Crystal record: CsLaOTe (R3m)

CsLaOTe was built from CsLaSTe (R3m) by replacing S by O.

How was it computed?
Structure relaxed by HSE06 in the program VASP. Relaxed separately: r2SCAN (VASP), the machine-learned potential SevenNet-0 and PBEsol (GPAW).

Computing times, on virtual CPUs of a shared Intel Xeon server
Method | k-points | One run
HSE06 (VASP) | 4×4×4 | not given
PBEsol (GPAW) | 8×8×8 | 14 min on 4 CPUs
r2SCAN (VASP) | 8×8×8 | not given
HSEsol (VASP) | 5×5×5 | not given
SevenNet-0 | n/a | under 1 s on 1 CPU
One run is the wall time to compute the 4-atom cell from scratch, at fixed geometry with those k-points, plus any analysis of its bands, orbitals and charges, which differs between methods. Semilocal runs correct the energies, forces and stresses of HSE06 (VASP) for a coarse k-mesh, and a single run's time leaves them out.

Spin-orbit coupling is left out of the properties listed below, though the crystal holds Te. The HSE06 k-mesh is coarse, which can put its gap about 0.05 eV off.

Where are the atoms?
The crystal is trigonal (R3m). Its primitive cell in extended XYZ format, in Å:
4
Lattice="-2.0595 3.5672 0 -2.0595 -3.5672 0 2.0595 1.1891 8.2207" pbc="T T T"
O -2.06 1.189 2.673
Te 0 0 5.643
Cs 0 0 0.061
La -2.06 -1.189 3.52

What is known of its stability?
At 0 K, PBEsol finds no imaginary vibration at the zone centre.

What does the calculation predict?
Band gap (eV): HSE06 gives 1.48, r2SCAN gives 1.09, PBEsol gives 0.71
Formation energy (eV/atom): HSE06 gives −1.998, r2SCAN gives −2.122, SevenNet-0 gives −1.952, PBEsol gives −1.884
Volume per atom (Å³): HSE06 gives 30.20, r2SCAN gives 30.29, SevenNet-0 gives 31.83, PBEsol gives 29.11
Bulk modulus (GPa): SevenNet-0 gives 32
Harmonic-mean electron mass (m_e): r2SCAN gives 0.625, PBEsol gives 0.587
Harmonic-mean hole mass (m_e): PBEsol gives 0.47
Shear modulus (GPa): SevenNet-0 gives 13
Debye temperature from elasticity (K): SevenNet-0 gives 160
Highest TO phonon at Γ (cm⁻¹): SevenNet-0 gives 242, PBEsol gives 272

In HSE06 the valence edge is mainly Te p; the conduction edge is mainly Cs d and La d.